Computed properties of Y2ScTaO7 (Cmmm)

Y2ScTaO7 was derived from La2LuTaO7 (Cmmm; itself made from La3TaO7 by substitution) by replacing Lu by Y, then replacing Y by Sc, then replacing La by Y.

Method
The geometry is from PBE (VASP, 520 eV cutoff) under symmetry constraints. Single-point runs followed with the hybrid HSEsol (VASP) and mBJ (VASP). Values from the machine-learned potential MACE-MPA-0 follow a separate relaxation.

Computing times, on virtual CPUs of a shared server
Method | k-points | One run
PBE (VASP) | 4×4×6 | 3.1 min on 1 CPU
mBJ (VASP) | 4×4×6 | 4.5 min on 2 CPUs
HSEsol (VASP) | 2×2×3 | 9.3 min on 2 CPUs
MACE-MPA-0 | n/a | under 1 s on 1 CPU
One run is the wall time to compute the 11-atom cell from scratch, at fixed geometry with those k-points, plus any analysis of its bands, orbitals and charges, which differs between methods.

A machine-learned potential finds that this structure, once disturbed, distorts and gains at least 87 meV per atom.

Properties
Property | Method and value
Band gap (eV) | PBE gives 3.15, HSEsol gives 4.59, mBJ gives 4.15
Formation energy (eV/atom) | PBE gives −3.253, MACE-MPA-0 gives −3.391
Volume per atom (Å³) | PBE gives 13.27, MACE-MPA-0 gives 13.40
Bulk modulus (GPa) | MACE-MPA-0 gives 152
Harmonic-mean electron mass (m_e) | PBE gives 0.812
Harmonic-mean hole mass (m_e) | PBE gives 1.61
Highest TO phonon at Γ (cm⁻¹) | PBE gives 783, MACE-MPA-0 gives 790

In PBE the gap is indirect; the valence edge is mainly O p; the conduction edge is mainly Sc d and Y d.

Stability
At 0 K, PBE finds it unstable, with imaginary vibration at the zone centre (down to 207i cm⁻¹).

Structure
Orthorhombic, Cmmm (No. 65), with a = 7.316 Å, b = 10.504 Å, c = 3.798 Å
O 2c (0, 1/2, 1/2), 8p (0.297, 0.1276, 0), 4j (0, 0.1265, 1/2)
Y 4f (1/4, 1/4, 1/2)
Sc 2a (0, 0, 0)
Ta 2b (0, 1/2, 0)

Y has 6 O at 2.24 to 2.32 Å; Sc has 8 O at 2.32 to 2.55 Å; Ta has 6 O at 1.90 to 2.00 Å.